Relaxed structures: BiGaO3

In BiGaO3, every Bi atom was replaced by In, La or Lu. Each began in the structure of BiGaO3, and the atoms and the lattice relaxed within its symmetry.

BiGaO3 (R3c), relaxed in LDA (VASP):
{"group": "R3c", "cell": {"a": 5.475, "c": 13.489}, "sites": [["Bi", "6a", 0, 0, 0.2167], ["Ga", "6a", 0, 0, 0.4892], ["O", "18b", 0.0176, 0.4441, 0.7557]]}

InGaO3 (R3c), relaxed in LDA (VASP):
{"group": "R3c", "cell": {"a": 5.221, "c": 13.656}, "sites": [["Ga", "6a", 0, 0, 0.0095], ["In", "6a", 0, 0, 0.2911], ["O", "18b", 0.0562, 0.3515, 0.5755]]}

LaGaO3 (R-3c), relaxed in LDA (VASP):
{"group": "R-3c", "cell": {"a": 5.477, "c": 13.157}, "sites": [["Ga", "6b", 0, 0, 0], ["La", "6a", 0, 0, 0.25], ["O", "18e", 0, 0.4368, 0.25]]}

LaGaO3 (R-3c), relaxed in PBE (CP2K):
{"group": "R-3c", "cell": {"a": 5.622, "c": 13.501}, "sites": [["Ga", "6b", 0, 0, 0], ["La", "6a", 0, 0, 0.25], ["O", "18e", 0, 0.4309, 0.25]]}

LuGaO3 (R3c), relaxed in LDA (VASP):
{"group": "R3c", "cell": {"a": 5.295, "c": 13.399}, "sites": [["Ga", "6a", 0, 0, 0.4904], ["Lu", "6a", 0, 0, 0.2145], ["O", "18b", 0.0168, 0.4029, 0.756]]}

InGaO3 (R3c), held on the lattice of BiGaO3, relaxed in LDA (VASP):
{"group": "R3c", "cell": {"a": 5.475, "c": 13.489}, "sites": [["Ga", "6a", 0, 0, 0.4872], ["In", "6a", 0, 0, 0.2086], ["O", "18b", 0.0182, 0.3852, 0.759]]}

InGaO3 (R3c), held on the lattice of BiGaO3, relaxed in PBE (GPAW):
{"group": "R3c", "cell": {"a": 5.617, "c": 13.999}, "sites": [["Ga", "6a", 0, 0, 0.4876], ["In", "6a", 0, 0, 0.206], ["O", "18b", 0.0201, 0.383, 0.7598]]}
